EuCoPdAl9 (P-6m2)

The starting structure is that of CaCo2Al9 (P6/mmm), with half of the Co replaced by Pd and Ca replaced by Eu in one ordered arrangement.

VASP relaxed the cell in PBEsol, with PBE PAW potentials (Al, Co, Pd, Eu), a 500 eV cutoff, Gaussian smearing of 0.1 eV. A copy was also relaxed with the machine-learned potential SevenNet-l3i5.

Computing times, on virtual CPUs of a shared server
Method | k-points | Work | Runs | Total CPU time
PBEsol (VASP) | 5×5×9 | 3 cells of 12 atoms, relaxed | 21 | 8 h
SevenNet-l3i5 | n/a | 3 cells of 12 atoms, relaxed, with phonons and elastic constants | 113 | 3.1 min
This crystal was computed as one of a series. A total includes any relaxation, mostly from another method's geometry, and further runs for band edges, spin states, other properties or references, whose cells and meshes can differ.

The density of states is a broadened average over interpolated bands, and can be 20% or more from the value at the Fermi level itself. PBEsol: Without U the 4f levels lie too near the Fermi level. The spins were started parallel, and another order may lie lower.

The crystal is hexagonal (P-6m2). Its primitive cell in extended XYZ format, in Å:
12
Lattice="7.9564 0 0 -3.9782 6.8905 0 0 0 3.8775" pbc="T T T"
Al 0 6.823 0
Al 1.93 3.479 0
Al -1.93 3.479 0
Al 0 2.94 1.939
Al 5.536 1.397 1.939
Al 2.42 1.397 1.939
Al 1.432 5.421 1.939
Al -1.432 5.421 1.939
Al 3.978 4.096 1.939
Co 0 4.594 0
Pd 3.978 2.297 0
Eu 0 0 0

Property | Method and value
Formation energy (eV/atom) | PBEsol gives −0.403, SevenNet-l3i5 gives −0.442
Spin moment per atom (μB) | PBEsol gives 0.60
Volume per atom (Å³) | PBEsol gives 17.71, SevenNet-l3i5 gives 18.23
Bulk modulus (GPa) | SevenNet-l3i5 gives 84
Density of states within 0.4 eV of E_F (states/eV per atom) | PBEsol gives 0.53

It has no band gap in PBEsol.

At 0 K, SevenNet-l3i5 finds it unstable, with imaginary vibration in a supercell of 24 atoms (down to 30i cm⁻¹).